Orthorhombic W2CrMoO12 from first principles

W2CrMoO12 was derived from WMoO6 (Pmma; itself made from WO3 by substitution) by replacing 50% of the Mo by Cr in an ordered pattern.

Method
VASP relaxed the cell in PBEsol, with PBE PAW potentials (O, Cr_pv, Mo_sv, W_sv), a 520 eV cutoff, Gaussian smearing of 0.1 eV. A copy was also relaxed with the machine-learned potential PET-MAD-S 1.6.

Computing times, on virtual CPUs of a shared server
Method | k-points | One run
PBEsol (VASP) | 5×9×4 | 3.1 min on 8 CPUs
r2SCAN (VASP) | 5×9×4 | 4.9 min on 8 CPUs
PET-MAD-S 1.6 | n/a | under 1 s on 1 CPU
One run is the wall time to compute the 16-atom cell from scratch, at fixed geometry with those k-points, plus any analysis of its bands, orbitals and charges, which differs between methods.

A machine-learned potential finds that this structure, once disturbed, distorts and gains at least 50 meV per atom. The density of states is a broadened average over interpolated bands, and can be 20% or more from the value at the Fermi level itself. The properties listed below are for a state with no moment on Cr.

Properties
Property | PBEsol | PET-MAD-S 1.6
Formation energy (eV/atom) | −1.928 | n/a
Volume per atom (Å³) | 13.62 | 13.89
Density of states within 0.4 eV of E_F (states/eV per atom) | 0.12 | n/a

It has no band gap in PBEsol, and the states at the Fermi level are mainly O p and Cr d.

Stability
At 0 K, PET-MAD-S 1.6 finds it unstable, with imaginary vibration at the zone centre (down to 586i cm⁻¹).

Structure
data_W2CrMoO12
_symmetry_space_group_name_H-M 'Pmm2'
_symmetry_Int_Tables_number 25
_cell_length_a 3.712
_cell_length_b 7.362
_cell_length_c 7.975
_cell_angle_alpha 90
_cell_angle_beta 90
_cell_angle_gamma 90
loop_
_atom_site_label
_atom_site_fract_x
_atom_site_fract_y
_atom_site_fract_z
O1 0.5 0 0.2466
O2 0.5 0.5 0.7511
O3 0 0.5 0.0093
O4 0 0 0.0068
O5 0 0.2577 0.2502
O6 0.5 0 0.7559
O7 0.5 0.5 0.2367
O8 0 0.5 0.4899
O9 0 0 0.5051
O10 0 0.2502 0.7535
Cr1 0 0.5 0.2094
Mo1 0 0 0.7903
W1 0 0.5 0.7062
W2 0 0 0.2853